Relaxed structures: WO3

A uniaxial stress strained WO3 along [110]. Positive strain is tensile. The atoms and the rest of the lattice relaxed, so that the only stress is the imposed one.

WO3 (P4/nmm), +1% uniaxial strain along [110], relaxed in PBEsol (VASP):
{"group": "Cmme", "cell": {"a": 7.555, "b": 7.624, "c": 3.897}, "sites": [["O", "4c", 0, 0, 0], ["O", "4e", 0.25, 0.25, 0], ["O", "4g", 0, 0.25, 0.4899], ["W", "4g", 0, 0.25, 0.9459]]}

WO3 (P4/nmm), +2% uniaxial strain along [110], relaxed in PBEsol (VASP):
{"group": "Cmme", "cell": {"a": 7.559, "b": 7.7, "c": 3.883}, "sites": [["O", "4c", 0, 0, 0], ["O", "4e", 0.25, 0.25, 0], ["O", "4g", 0, 0.25, 0.5086], ["W", "4g", 0, 0.25, 0.0499]]}

WO3 (P4/nmm), +3% uniaxial strain along [110], relaxed in PBEsol (VASP) (doubtful):
{"group": "Cmme", "cell": {"a": 7.606, "b": 7.775, "c": 3.803}, "sites": [["O", "4c", 0, 0, 0], ["O", "4e", 0.25, 0.25, 0], ["O", "4g", 0, 0.25, 0.5004], ["W", "4g", 0, 0.25, 0.0022]]}

WO3 (P4/nmm), +3% uniaxial strain along [110], other dimensions held, relaxed in PBEsol (VASP):
{"group": "Cmme", "cell": {"a": 7.549, "b": 7.775, "c": 3.914}, "sites": [["O", "4c", 0, 0, 0], ["O", "4e", 0.25, 0.25, 0], ["O", "4g", 0, 0.25, 0.4942], ["W", "4g", 0, 0.25, 0.9489]]}
